Relaxed structures: CoSi2

Biaxial strain was applied to CoSi2 in the (001) plane. Positive strain is tensile. The atoms and the rest of the lattice relaxed, so that the only stress is the imposed one.

CoSi2 (Fm-3m), -2% biaxial strain in the (001) plane, relaxed in PBEsol (VASP):
{"group": "I4/mmm", "cell": {"a": 3.682, "c": 5.452}, "sites": [["Co", "2a", 0, 0, 0], ["Si", "4d", 0, 0.5, 0.25]]}

CoSi2 (Fm-3m), -1% biaxial strain in the (001) plane, relaxed in PBEsol (VASP):
{"group": "I4/mmm", "cell": {"a": 3.719, "c": 5.38}, "sites": [["Co", "2a", 0, 0, 0], ["Si", "4d", 0, 0.5, 0.25]]}

CoSi2 (Fm-3m), +1% biaxial strain in the (001) plane, relaxed in PBEsol (VASP):
{"group": "I4/mmm", "cell": {"a": 3.794, "c": 5.252}, "sites": [["Co", "2a", 0, 0, 0], ["Si", "4d", 0, 0.5, 0.25]]}

CoSi2 (Fm-3m), +2% biaxial strain in the (001) plane, relaxed in PBEsol (VASP):
{"group": "I4/mmm", "cell": {"a": 3.832, "c": 5.196}, "sites": [["Co", "2a", 0, 0, 0], ["Si", "4d", 0, 0.5, 0.25]]}

CoSi2 (Fm-3m), +2% biaxial strain in the (001) plane, other dimensions held, relaxed in PBEsol (VASP):
{"group": "I4/mmm", "cell": {"a": 3.832, "c": 5.313}, "sites": [["Co", "2a", 0, 0, 0], ["Si", "4d", 0, 0.5, 0.25]]}
